NbCu3Al (Cmcm)

NbCu3Al was derived from TiCu3Al (Cmcm) by replacing Ti by Nb.

We optimised the atoms and lattice with plane-wave r2SCAN, keeping the symmetry. For comparison we relaxed it with the hybrid HSE06, PBEsol and the machine-learned potential MACE-MPA-0.

Computing times, on virtual CPUs of a shared AMD EPYC server
Method | k-points | One run
r2SCAN | 8×8×7 | 85 s on 1 CPU
PBEsol | 8×8×7 | 53 s on 1 CPU
HSE06 | 8×8×7 | 46 s on 12 CPUs
MACE-MPA-0 | n/a | under 1 s on 1 CPU
One run is the wall time to compute the 10-atom cell from scratch, at fixed geometry with those k-points, plus any analysis of its bands, orbitals and charges, which differs between methods.

r2SCAN: This metal's shear constants change too much with the k-mesh or smearing to give. HSE06 tends to make a metal's bands too wide and its moments too large, so a GGA is often nearer to measurement. The density of states is a broadened average over interpolated bands, and can be 20% or more from the value at the Fermi level itself.

Property | r2SCAN | HSE06 | PBEsol | MACE-MPA-0
Formation energy (eV/atom) | −0.086 | −0.055 | −0.078 | −0.070
Volume per atom (Å³) | 13.44 | 13.62 | 13.28 | 13.88
Bulk modulus (GPa) | 164 | n/a | 166 | 139
Density of states at E_F (states/eV per atom) | 0.44 | 0.36 | 0.46 | n/a
Highest phonon at Γ (cm⁻¹) | n/a | n/a | 304 | 291

It has no band gap in r2SCAN, and the states at the Fermi level are mainly Nb d. It has none in HSE06 either.

At 0 K, PBEsol finds no imaginary vibration at the zone centre.

The crystal is orthorhombic (Cmcm). Its primitive cell in POSCAR format:
NbCu3Al
1.0
2.0801 -7.7703 0
2.0801 7.7703 0
0 0 4.1585
Al Nb Cu
2 2 6
Direct
0.6443 0.3557 0.75
0.3557 0.6443 0.25
0.8533 0.1467 0.75
0.1467 0.8533 0.25
0.4572 0.5428 0.75
0.5428 0.4572 0.25
0.2499 0.7501 0.75
0.7501 0.2499 0.25
0.0431 0.9569 0.75
0.9569 0.0431 0.25